Relaxed structures: HfZr2Ti2N5

A uniaxial stress strained HfZr2Ti2N5 along [0001]. Positive strain is tensile. Indices refer to the conventional cell of the ordered crystal (R-3m). The atoms and the rest of the lattice relaxed, so that the only stress is the imposed one.

HfZr2Ti2N5 (R-3m), -2% uniaxial strain along [0001], relaxed in PBEsol (VASP):
{"group": "R-3m", "cell": {"a": 3.138, "c": 37.436}, "sites": [["Hf", "3b", 0, 0, 0.5], ["N", "3a", 0, 0, 0], ["N", "6c", 0, 0, 0.2005], ["N", "6c", 0, 0, 0.3947], ["Ti", "6c", 0, 0, 0.3026], ["Zr", "6c", 0, 0, 0.0964]]}

HfZr2Ti2N5 (R-3m), -1% uniaxial strain along [0001], relaxed in PBEsol (VASP):
{"group": "R-3m", "cell": {"a": 3.128, "c": 37.818}, "sites": [["Hf", "3b", 0, 0, 0.5], ["N", "3a", 0, 0, 0], ["N", "6c", 0, 0, 0.2004], ["N", "6c", 0, 0, 0.3946], ["Ti", "6c", 0, 0, 0.3025], ["Zr", "6c", 0, 0, 0.0965]]}

HfZr2Ti2N5 (R-3m), +1% uniaxial strain along [0001], relaxed in PBEsol (VASP):
{"group": "R-3m", "cell": {"a": 3.11, "c": 38.582}, "sites": [["Hf", "3b", 0, 0, 0.5], ["N", "3a", 0, 0, 0], ["N", "6c", 0, 0, 0.2003], ["N", "6c", 0, 0, 0.3945], ["Ti", "6c", 0, 0, 0.3024], ["Zr", "6c", 0, 0, 0.0965]]}

HfZr2Ti2N5 (R-3m), +2% uniaxial strain along [0001], relaxed in PBEsol (VASP):
{"group": "R-3m", "cell": {"a": 3.101, "c": 38.964}, "sites": [["Hf", "3b", 0, 0, 0.5], ["N", "3a", 0, 0, 0], ["N", "6c", 0, 0, 0.2002], ["N", "6c", 0, 0, 0.3944], ["Ti", "6c", 0, 0, 0.3024], ["Zr", "6c", 0, 0, 0.0966]]}

HfZr2Ti2N5 (R-3m), +2% uniaxial strain along [0001], other dimensions held, relaxed in PBEsol (VASP):
{"group": "R-3m", "cell": {"a": 3.119, "c": 38.964}, "sites": [["Hf", "3b", 0, 0, 0.5], ["N", "3a", 0, 0, 0], ["N", "6c", 0, 0, 0.2002], ["N", "6c", 0, 0, 0.3945], ["Ti", "6c", 0, 0, 0.3023], ["Zr", "6c", 0, 0, 0.0966]]}
